Relaxed structures: Ca2Ag2CuNi7

In Ca2Ag2CuNi7, every Cu atom was replaced by Mn, Zn or Au. Each began in the structure of Ca2Ag2CuNi7, and the atoms and the lattice relaxed within its symmetry.

Ca2Ag2CuNi7 (Pm), relaxed in r2SCAN+rVV10:
{"group": "Pm", "cell": {"a": 4.895, "b": 4.873, "c": 6.904, "beta": 90.24}, "sites": [["Ag", "1a", 0.5014, 0, 0.2504], ["Ag", "1b", 0.9999, 0.5, 0.7489], ["Ca", "1a", 0.0017, 0, 0.0002], ["Ca", "1b", 0.4967, 0.5, 0.5006], ["Cu", "1b", 0.2518, 0.5, 0.124], ["Ni", "1a", 0.2486, 0, 0.6249], ["Ni", "1a", 0.7511, 0, 0.6245], ["Ni", "1b", 0.7496, 0.5, 0.1248], ["Ni", "2c", 0.5059, 0.2505, 0.8729], ["Ni", "2c", 0.9937, 0.2495, 0.3779]]}

Ca2Ag2CuNi7 (Pm), relaxed in HSE06:
{"group": "Pm", "cell": {"a": 4.95, "b": 4.932, "c": 6.979, "beta": 90.7}, "sites": [["Ag", "1a", 0.5041, 0, 0.251], ["Ag", "1b", 0.0011, 0.5, 0.7479], ["Ca", "1a", 0.0011, 0, 0.9998], ["Ca", "1b", 0.498, 0.5, 0.5016], ["Cu", "1b", 0.2516, 0.5, 0.1242], ["Ni", "1a", 0.2482, 0, 0.6242], ["Ni", "1a", 0.7521, 0, 0.6247], ["Ni", "1b", 0.7486, 0.5, 0.1241], ["Ni", "2c", 0.5059, 0.2506, 0.8743], ["Ni", "2c", 0.9918, 0.2491, 0.3769]]}

Ca2Ag2MnNi7 (Pm), spin-polarized, relaxed in PBEsol:
{"group": "Pm", "cell": {"a": 4.872, "b": 4.915, "c": 6.921, "beta": 90.66}, "sites": [["Ag", "1a", 0.5012, 0, 0.2529], ["Ag", "1b", 0.0011, 0.5, 0.7499], ["Ca", "1a", 0.0112, 0, 0.9954], ["Ca", "1b", 0.4959, 0.5, 0.5079], ["Mn", "1b", 0.7443, 0.5, 0.1242], ["Ni", "1a", 0.2491, 0, 0.6225], ["Ni", "1a", 0.7503, 0, 0.6236], ["Ni", "1b", 0.2492, 0.5, 0.1242], ["Ni", "2c", 0.5015, 0.2487, 0.8751], ["Ni", "2c", 0.9973, 0.2475, 0.3746]]}

Ca2Ag2MnNi7 (Pm), spin-polarized, relaxed in r2SCAN+rVV10:
{"group": "Pm", "cell": {"a": 4.918, "b": 4.946, "c": 6.966, "beta": 90.54}, "sites": [["Ag", "1a", 0.5024, 0, 0.2528], ["Ag", "1b", 0.0004, 0.5, 0.7495], ["Ca", "1a", 0.0098, 0, 0.9971], ["Ca", "1b", 0.4994, 0.5, 0.5067], ["Mn", "1b", 0.7441, 0.5, 0.1234], ["Ni", "1a", 0.2481, 0, 0.6228], ["Ni", "1a", 0.7503, 0, 0.6251], ["Ni", "1b", 0.2479, 0.5, 0.1245], ["Ni", "2c", 0.0033, 0.2498, 0.3792], ["Ni", "2c", 0.4956, 0.2499, 0.8699]]}

Ca2Ag2MnNi7 (Pm), spin-polarized, relaxed in HSE06 (doubtful):
{"group": "Pm", "cell": {"a": 4.995, "b": 5.299, "c": 7.071, "beta": 91.31}, "sites": [["Ag", "1a", 0.5045, 0, 0.2534], ["Ag", "1b", 0.0077, 0.5, 0.7497], ["Ca", "1a", 0.9973, 0, 0.9907], ["Ca", "1b", 0.5091, 0.5, 0.5068], ["Mn", "1b", 0.2509, 0.5, 0.123], ["Ni", "1a", 0.2454, 0, 0.6233], ["Ni", "1a", 0.7496, 0, 0.6216], ["Ni", "1b", 0.7483, 0.5, 0.1247], ["Ni", "2c", 0.5022, 0.2499, 0.8766], ["Ni", "2c", 0.9914, 0.2482, 0.3769]]}

Ca2Ag2ZnNi7 (Pm), relaxed in PBEsol:
{"group": "Pm", "cell": {"a": 4.896, "b": 4.895, "c": 6.919, "beta": 90.09}, "sites": [["Ag", "1a", 0.5025, 0, 0.7471], ["Ag", "1b", 0.9987, 0.5, 0.2532], ["Ca", "1a", 0.9955, 0, 0.0025], ["Ca", "1b", 0.4994, 0.5, 0.4953], ["Ni", "1a", 0.2492, 0, 0.3755], ["Ni", "1a", 0.7514, 0, 0.3761], ["Ni", "1b", 0.7501, 0.5, 0.8751], ["Ni", "2c", 0.5047, 0.2496, 0.1275], ["Ni", "2c", 0.9954, 0.2491, 0.6222], ["Zn", "1b", 0.2532, 0.5, 0.876]]}

Ca2Ag2ZnNi7 (Pm), relaxed in r2SCAN+rVV10:
{"group": "Pm", "cell": {"a": 4.903, "b": 4.903, "c": 6.932, "beta": 90.12}, "sites": [["Ag", "1a", 0.4978, 0, 0.2527], ["Ag", "1b", 0.0013, 0.5, 0.7471], ["Ca", "1a", 0.0045, 0, 0.9975], ["Ca", "1b", 0.5006, 0.5, 0.5048], ["Ni", "1a", 0.2483, 0, 0.6238], ["Ni", "1a", 0.751, 0, 0.6245], ["Ni", "1b", 0.2501, 0.5, 0.1249], ["Ni", "2c", 0.0045, 0.2489, 0.3779], ["Ni", "2c", 0.4953, 0.2496, 0.8725], ["Zn", "1b", 0.7467, 0.5, 0.124]]}

Ca2Ag2ZnNi7 (Pm), relaxed in HSE06:
{"group": "Pm", "cell": {"a": 4.949, "b": 4.963, "c": 7.007, "beta": 90.11}, "sites": [["Ag", "1a", 0.4964, 0, 0.2542], ["Ag", "1b", 0.0003, 0.5, 0.7465], ["Ca", "1a", 0.0076, 0, 0.9963], ["Ca", "1b", 0.4976, 0.5, 0.5065], ["Ni", "1a", 0.2475, 0, 0.6233], ["Ni", "1a", 0.7514, 0, 0.6237], ["Ni", "1b", 0.251, 0.5, 0.1249], ["Ni", "2c", 0.0026, 0.2484, 0.3758], ["Ni", "2c", 0.4982, 0.2498, 0.8742], ["Zn", "1b", 0.7468, 0.5, 0.1244]]}

Ca2Ag2Ni7Au (Pm), relaxed in PBEsol:
{"group": "Pm", "cell": {"a": 5.0, "b": 4.901, "c": 6.973, "beta": 90.98}, "sites": [["Ag", "1a", 0.5184, 0, 0.2542], ["Ag", "1b", 0.9935, 0.5, 0.74], ["Au", "1b", 0.2511, 0.5, 0.1247], ["Ca", "1a", 0.0018, 0, 0.9967], ["Ca", "1b", 0.4936, 0.5, 0.5043], ["Ni", "1a", 0.2469, 0, 0.6255], ["Ni", "1a", 0.7488, 0, 0.6248], ["Ni", "1b", 0.7498, 0.5, 0.125], ["Ni", "2c", 0.5131, 0.2469, 0.8679], ["Ni", "2c", 0.985, 0.2471, 0.3845]]}

Ca2Ag2Ni7Au (Pm), relaxed in r2SCAN+rVV10:
{"group": "Pm", "cell": {"a": 5.014, "b": 4.907, "c": 6.986, "beta": 91.02}, "sites": [["Ag", "1a", 0.5203, 0, 0.2537], ["Ag", "1b", 0.9928, 0.5, 0.7395], ["Au", "1b", 0.2511, 0.5, 0.1248], ["Ca", "1a", 0.0025, 0, 0.9965], ["Ca", "1b", 0.4927, 0.5, 0.5044], ["Ni", "1a", 0.2464, 0, 0.6257], ["Ni", "1a", 0.7487, 0, 0.6249], ["Ni", "1b", 0.7497, 0.5, 0.1249], ["Ni", "2c", 0.5141, 0.2469, 0.8677], ["Ni", "2c", 0.9838, 0.2468, 0.3851]]}

Ca2Ag2Ni7Au (Pm), relaxed in HSE06:
{"group": "Pm", "cell": {"a": 5.066, "b": 4.953, "c": 7.05, "beta": 90.92}, "sites": [["Ag", "1a", 0.5187, 0, 0.2522], ["Ag", "1b", 0.9943, 0.5, 0.7406], ["Au", "1b", 0.251, 0.5, 0.125], ["Ca", "1a", 0.0005, 0, 0.996], ["Ca", "1b", 0.494, 0.5, 0.5047], ["Ni", "1a", 0.2465, 0, 0.6254], ["Ni", "1a", 0.7496, 0, 0.6248], ["Ni", "1b", 0.7494, 0.5, 0.1244], ["Ni", "2c", 0.5141, 0.2481, 0.8669], ["Ni", "2c", 0.9839, 0.2463, 0.3865]]}
